Relaxed structures: Sr4YTe5

One point defect at a time was put into Sr4YTe5: Te vacancy (next to 4 Sr and 2 Y); Y-on-Te antisite (next to 4 Sr and 2 Y). The perfect cell has 30 atoms. Its lattice was held, and the atoms relaxed.

Sr4YTe5 (I4/m), relaxed in PBEsol (VASP):
{"group": "I4/m", "cell": {"a": 10.238, "c": 6.48}, "sites": [["Sr", "8h", 0.0951, 0.3013, 0.5], ["Te", "2b", 0, 0, 0.5], ["Te", "8h", 0.0969, 0.2867, 0], ["Y", "2a", 0, 0, 0]]}

A neutral Te vacancy (next to 4 Sr and 2 Y) in Sr4YTe5 (I4/m), 30-atom cell, relaxed in r2SCAN (VASP):
{"group": "I4/m", "cell": {"a": 10.391, "c": 19.733}, "sites": [["Sr", "8h", 0.0945, 0.7106, 0.5], ["Sr", "16i", 0.095, 0.6984, 0.1662], ["Te", "4e", 0, 0, 0.1642], ["Te", "8h", 0.0914, 0.7091, 0], ["Te", "16i", 0.0965, 0.7147, 0.3332], ["Y", "2a", 0, 0, 0], ["Y", "4e", 0, 0, 0.3233]]}

A neutral Te vacancy (next to 4 Sr and 2 Y) in Sr4YTe5 (I4/m), 30-atom cell, relaxed in PBEsol (VASP):
{"group": "I4/m", "cell": {"a": 10.238, "c": 19.439}, "sites": [["Sr", "8h", 0.0945, 0.7111, 0.5], ["Sr", "16i", 0.0945, 0.6977, 0.1662], ["Te", "4e", 0, 0, 0.1636], ["Te", "8h", 0.0908, 0.7087, 0], ["Te", "16i", 0.0972, 0.715, 0.3332], ["Y", "2a", 0, 0, 0], ["Y", "4e", 0, 0, 0.3223]]}

A neutral Y-on-Te antisite (next to 4 Sr and 2 Y) in Sr4YTe5 (I4/m), 30-atom cell, relaxed in r2SCAN (VASP):
{"group": "I4/m", "cell": {"a": 10.391, "c": 19.733}, "sites": [["Sr", "8h", 0.1, 0.6783, 0.5], ["Sr", "16i", 0.097, 0.6988, 0.1668], ["Te", "4e", 0, 0, 0.1622], ["Te", "8h", 0.1043, 0.7148, 0], ["Te", "16i", 0.0958, 0.7131, 0.3339], ["Y", "2a", 0, 0, 0], ["Y", "2b", 0, 0, 0.5], ["Y", "4e", 0, 0, 0.322]]}

A neutral Y-on-Te antisite (next to 4 Sr and 2 Y) in Sr4YTe5 (I4/m), 30-atom cell, relaxed in PBEsol (VASP):
{"group": "I4/m", "cell": {"a": 10.238, "c": 19.439}, "sites": [["Sr", "8h", 0.0987, 0.6794, 0.5], ["Sr", "16i", 0.0963, 0.6986, 0.1672], ["Te", "4e", 0, 0, 0.1631], ["Te", "8h", 0.105, 0.7148, 0], ["Te", "16i", 0.0967, 0.7125, 0.334], ["Y", "2a", 0, 0, 0], ["Y", "2b", 0, 0, 0.5], ["Y", "4e", 0, 0, 0.325]]}
